Computed properties of Fe2PtAu3Ir2 (Pmmm)

This crystal was derived from Fe2PtPd3Ni2 (Pmmm; itself made from Ni3Fe by substitution) by replacing Ni by Ir, then replacing Pd by Au.

How was it computed?
Structure relaxed by PBEsol in the program VASP. Relaxed separately: the machine-learned potential MACE-MPA-0.

Computing times, on virtual CPUs of a shared Intel Xeon server
Method | k-points | One run
PBEsol (VASP) | 10×10×5 | not given
mTASK (VASP) | 10×10×5 | not given
r2SCAN (VASP) | 10×10×5 | not given
MACE-MPA-0 | n/a | under 1 s on 1 CPU
PBEsol+DMFT (w2dynamics) | 10×10×4 | 10 min on 8 CPUs
One run is the wall time to compute the 8-atom cell from scratch, at fixed geometry with those k-points, plus any analysis of its bands, orbitals and charges, which differs between methods. DMFT's k-points and times are for primitive cells, which can have fewer atoms, and one run covers its bands and all the iterations of its loop.

The anisotropy is the energy with the spins across an axis, as a mean over such directions, less that with them along it. Here that axis is the orthorhombic axis of 7.68 Å. It is the spin-orbit part alone, with no dipolar or shape energy, for a perfectly ordered crystal at 0 K, from the magnetic force theorem on a finer k-mesh than the one listed (in the first method, 16×16×9). In tests on 17 metals, PBEsol gave the measured sign for 16, but came within a factor of two for only 10. The spins were started parallel, and another order may lie lower.

Where are the atoms?
The crystal is orthorhombic (Pmmm). Its primitive cell in extended XYZ format, in Å:
8
Lattice="3.9302 0 0 0 3.9314 0 0 0 7.6765" pbc="T T T"
Fe 0 0 5.701
Fe 0 0 1.975
Ir 1.965 0 0
Ir 0 1.966 3.838
Au 0 1.966 0
Au 1.965 1.966 5.737
Au 1.965 1.966 1.94
Pt 1.965 0 3.838

What does the calculation predict?
Method | Formation energy (eV/atom) | Spin moment per atom (μB) | Volume per atom (Å³) | Magnetocrystalline anisotropy (positive for an easy axis), in meV/atom
PBEsol | 0.197 | 1.05 | 14.83 | 1.129
MACE-MPA-0 | 0.188 | n/a | 15.40 | n/a

It has no band gap in PBEsol, and the states at the Fermi level are mainly Fe d and Ir d. LDA in the program GPAW has no result, as it didn't converge within the allowed steps. Dynamical mean-field theory (PBEsol+DMFT in w2dynamics; U = 6.6 eV and J = 0.82 eV on Fe d) describes the paramagnet at 600 K. Such results depend on U and J. The paramagnet is a bad metal, in which d electrons of Fe scatter too strongly to form quasiparticles, so it has no mass enhancement. It has unscreened d moments of up to 2.8 μB.

What is known of its stability?
At 0 K, MACE-MPA-0 finds it unstable, with imaginary vibration in a supercell of 32 atoms (down to 29i cm⁻¹). In PBEsol it is unstable against its elements.